Relaxed structures: ScVO4

Films of ScVO4 with (110) faces were cut to different thicknesses. Each has the bulk's composition, and bare surfaces. The in-plane lattice was held at the bulk's, and all atoms relaxed.

The (110) surface of ScVO4 (I41/amd), 4.8 Å film, relaxed in HSE06:
12
Lattice="5.6787 0.0083 0 -2.412 5.141 0 0 0 17.2456" pbc="T T F"
O 4.342 1.132 6.441
O -1.075 4.018 6.441
V -1.206 2.57 7.272
Sc 2.839 0.004 7.606
O 3.046 2.266 8.237
O 0.221 2.883 8.237
O 1.427 0.312 9.009
O 1.84 4.837 9.009
Sc 1.633 2.575 9.64
V 0 0 9.973
O 0.131 1.447 10.805
O 3.136 3.702 10.805

The (110) surface of ScVO4 (I41/amd), 4.8 Å film, relaxed in PBEsol:
12
Lattice="5.669 -0.0001 0 -2.4155 5.1287 0 0 0 17.2456" pbc="T T F"
O 4.325 1.097 6.441
O -1.071 4.031 6.441
V -1.208 2.564 7.278
Sc 2.835 0 7.585
O 3.031 2.253 8.244
O 0.222 2.875 8.244
O 1.43 0.311 9.002
O 1.823 4.818 9.002
Sc 1.627 2.564 9.661
V 0 0 9.967
O 0.136 1.467 10.805
O 3.117 3.661 10.805

The (110) surface of ScVO4 (I41/amd), 4.8 Å film, relaxed in r2SCAN:
12
Lattice="5.687 0.0145 0 -2.41 5.1511 0 0 0 17.2456" pbc="T T F"
O 4.348 1.126 6.438
O -1.071 4.04 6.438
V -1.205 2.576 7.276
Sc 2.843 0.007 7.586
O 3.048 2.278 8.242
O 0.229 2.888 8.242
O 1.434 0.312 9.004
O 1.843 4.853 9.004
Sc 1.638 2.583 9.659
V 0 0 9.97
O 0.134 1.464 10.807
O 3.143 3.702 10.807

The (110) surface of ScVO4 (I41/amd), 7.2 Å film, relaxed in HSE06:
18
Lattice="5.6787 0.0083 0 -2.412 5.141 0 0 0 19.6391" pbc="T T F"
O 4.303 1.111 6.478
O -1.036 4.038 6.478
V -1.206 2.57 7.317
Sc 2.839 0.004 7.536
O 3.078 2.309 8.296
O 0.189 2.84 8.296
O 1.368 0.406 8.915
O 1.898 4.743 8.915
V 0 0 9.82
Sc 1.633 2.575 9.82
O -0.216 1.411 10.725
O 3.482 3.739 10.725
O 2.489 1.381 11.343
O 0.777 3.768 11.343
Sc -1.206 2.57 12.103
V 2.839 0.004 12.322
O 4.095 0.783 13.161
O -0.828 4.366 13.161

The (110) surface of ScVO4 (I41/amd), 7.2 Å film, relaxed in PBEsol:
18
Lattice="5.669 -0.0001 0 -2.4155 5.1287 0 0 0 19.6391" pbc="T T F"
O 4.295 1.081 6.472
O -1.041 4.048 6.472
V -1.208 2.564 7.315
Sc 2.835 0 7.53
O 3.062 2.293 8.301
O 0.192 2.835 8.301
O 1.379 0.413 8.91
O 1.875 4.715 8.91
V 0 0 9.82
Sc 1.627 2.564 9.82
O -0.214 1.423 10.729
O 3.467 3.705 10.729
O 2.483 1.382 11.338
O 0.77 3.747 11.338
Sc -1.208 2.564 12.109
V 2.835 0 12.324
O 4.105 0.783 13.167
O -0.852 4.346 13.167

The (110) surface of ScVO4 (I41/amd), 7.2 Å film, relaxed in r2SCAN:
18
Lattice="5.687 0.0145 0 -2.41 5.1511 0 0 0 19.6391" pbc="T T F"
O 4.314 1.108 6.469
O -1.038 4.057 6.469
V -1.205 2.576 7.312
Sc 2.843 0.007 7.525
O 3.08 2.316 8.297
O 0.197 2.85 8.297
O 1.379 0.412 8.911
O 1.898 4.753 8.911
V 0 0 9.82
Sc 1.638 2.583 9.82
O -0.215 1.423 10.728
O 3.492 3.742 10.728
O 2.494 1.392 11.342
O 0.783 3.773 11.342
Sc -1.205 2.576 12.114
V 2.843 0.007 12.327
O 4.113 0.79 13.17
O -0.836 4.375 13.17

The (110) surface of ScVO4 (I41/amd), 9.6 Å film, relaxed in HSE06:
24
Lattice="5.6787 0.0083 0 -2.412 5.141 0 0 0 22.0326" pbc="T T F"
O 4.301 1.109 6.469
O -1.034 4.04 6.469
V -1.206 2.57 7.297
Sc 2.839 0.004 7.552
O 3.078 2.319 8.279
O 0.189 2.831 8.279
O 1.385 0.423 8.934
O 1.882 4.727 8.934
V 0 0 9.839
Sc 1.633 2.575 9.761
O -0.202 1.385 10.764
O 3.468 3.765 10.764
O 2.638 1.389 11.269
O 0.629 3.76 11.269
V 2.839 0.004 12.193
Sc -1.206 2.57 12.272
O 4.224 0.427 13.098
O -0.958 4.722 13.098
O 0.239 2.314 13.754
O 3.028 2.835 13.754
Sc 0 0 14.481
V 1.633 2.575 14.735
O 1.461 1.105 15.564
O 1.805 4.044 15.564

The (110) surface of ScVO4 (I41/amd), 9.6 Å film, relaxed in PBEsol:
24
Lattice="5.669 -0.0001 0 -2.4155 5.1287 0 0 0 22.0326" pbc="T T F"
O 4.289 1.077 6.466
O -1.036 4.052 6.466
V -1.208 2.564 7.299
Sc 2.835 0 7.545
O 3.063 2.307 8.287
O 0.19 2.822 8.287
O 1.395 0.429 8.932
O 1.859 4.699 8.932
V 0 0 9.838
Sc 1.627 2.564 9.772
O -0.205 1.395 10.772
O 3.458 3.733 10.772
O 2.63 1.395 11.261
O 0.624 3.734 11.261
V 2.835 0 12.195
Sc -1.208 2.564 12.261
O 4.229 0.429 13.1
O -0.976 4.699 13.1
O 0.229 2.307 13.745
O 3.025 2.822 13.745
Sc 0 0 14.487
V 1.627 2.564 14.734
O 1.455 1.077 15.566
O 1.799 4.051 15.566

The (110) surface of ScVO4 (I41/amd), 9.6 Å film, relaxed in r2SCAN:
24
Lattice="5.687 0.0145 0 -2.41 5.1511 0 0 0 22.0326" pbc="T T F"
O 4.31 1.105 6.461
O -1.033 4.06 6.461
V -1.205 2.576 7.295
Sc 2.843 0.007 7.539
O 3.081 2.329 8.282
O 0.196 2.837 8.282
O 1.396 0.426 8.931
O 1.881 4.74 8.931
V 0 0 9.836
Sc 1.638 2.583 9.77
O -0.199 1.396 10.768
O 3.476 3.769 10.768
O 2.645 1.404 11.264
O 0.632 3.762 11.264
V 2.843 0.007 12.197
Sc -1.205 2.576 12.262
O 4.239 0.433 13.102
O -0.962 4.733 13.102
O 0.237 2.321 13.75
O 3.04 2.844 13.75
Sc 0 0 14.494
V 1.638 2.583 14.738
O 1.467 1.098 15.572
O 1.81 4.067 15.572

The (110) surface of ScVO4 (I41/amd), 12.0 Å film, relaxed in HSE06:
30
Lattice="5.6787 0.0083 0 -2.412 5.141 0 0 0 24.4261" pbc="T T F"
O 4.297 1.108 6.473
O -1.03 4.041 6.473
V -1.206 2.57 7.303
Sc 2.839 0.004 7.545
O 3.08 2.327 8.285
O 0.187 2.822 8.285
O 1.389 0.424 8.932
O 1.877 4.726 8.932
V 0 0 9.824
Sc 1.633 2.575 9.78
O -0.206 1.381 10.752
O 3.473 3.769 10.752
O 2.649 1.411 11.289
O 0.618 3.738 11.289
V 2.839 0.004 12.213
Sc -1.206 2.57 12.213
O 4.193 0.431 13.137
O -0.926 4.718 13.137
O 0.296 2.173 13.674
O 2.97 2.976 13.674
Sc 0 0 14.646
V 1.633 2.575 14.602
O 1.842 1.137 15.494
O 1.425 4.012 15.494
O 4.839 1.212 16.141
O -1.572 3.938 16.141
Sc 2.839 0.004 16.881
V -1.206 2.57 17.123
O 3.217 1.793 17.953
O 0.049 3.356 17.953

The (110) surface of ScVO4 (I41/amd), 12.0 Å film, relaxed in PBEsol:
30
Lattice="5.669 -0.0001 0 -2.4155 5.1287 0 0 0 24.4261" pbc="T T F"
O 4.286 1.077 6.47
O -1.033 4.052 6.47
V -1.208 2.564 7.304
Sc 2.835 0 7.54
O 3.065 2.315 8.294
O 0.189 2.814 8.294
O 1.4 0.432 8.931
O 1.853 4.696 8.931
V 0 0 9.823
Sc 1.627 2.564 9.789
O -0.21 1.389 10.762
O 3.464 3.739 10.762
O 2.641 1.416 11.283
O 0.612 3.712 11.283
V 2.835 0 12.213
Sc -1.208 2.564 12.213
O 4.198 0.429 13.144
O -0.944 4.7 13.144
O 0.28 2.163 13.665
O 2.973 2.966 13.665
Sc 0 0 14.637
V 1.627 2.564 14.603
O 1.832 1.113 15.495
O 1.421 4.015 15.495
O 4.831 1.195 16.132
O -1.577 3.934 16.132
Sc 2.835 0 16.886
V -1.208 2.564 17.122
O 3.19 1.772 17.956
O 0.063 3.356 17.956

The (110) surface of ScVO4 (I41/amd), 12.0 Å film, relaxed in r2SCAN:
30
Lattice="5.687 0.0145 0 -2.41 5.1511 0 0 0 24.4261" pbc="T T F"
O 4.307 1.105 6.463
O -1.03 4.061 6.463
V -1.205 2.576 7.298
Sc 2.843 0.007 7.532
O 3.083 2.336 8.287
O 0.194 2.829 8.287
O 1.4 0.428 8.928
O 1.877 4.737 8.928
V 0 0 9.821
Sc 1.638 2.583 9.785
O -0.205 1.392 10.757
O 3.482 3.774 10.757
O 2.653 1.424 11.283
O 0.624 3.741 11.283
V 2.843 0.007 12.213
Sc -1.205 2.576 12.213
O 4.207 0.438 13.143
O -0.93 4.727 13.143
O 0.292 2.176 13.669
O 2.985 2.99 13.669
Sc 0 0 14.641
V 1.638 2.583 14.605
O 1.848 1.133 15.499
O 1.429 4.032 15.499
O 4.849 1.216 16.139
O -1.572 3.95 16.139
Sc 2.843 0.007 16.894
V -1.205 2.576 17.128
O 3.213 1.799 17.963
O 0.064 3.367 17.963
